Relaxed structures: Sn3GeO8

In Sn3GeO8, every Sn atom was replaced by Si, Zr or Hf. Each began in the structure of Sn3GeO8, and the atoms and the lattice relaxed within its symmetry.

Zr3GeO8 (C2/m), held on the lattice of Sn3GeO8, relaxed in PBE (VASP):
{"group": "C2/m", "cell": {"a": 9.44, "b": 6.328, "c": 4.767, "beta": 90.23}, "sites": [["Ge", "2a", 0, 0, 0], ["O", "4i", 0.1434, 0.5, 0.3246], ["O", "4i", 0.1492, 0, 0.2842], ["O", "8j", 0.0959, 0.2296, 0.8153], ["Zr", "2b", 0, 0.5, 0], ["Zr", "4f", 0.25, 0.25, 0.5]]}
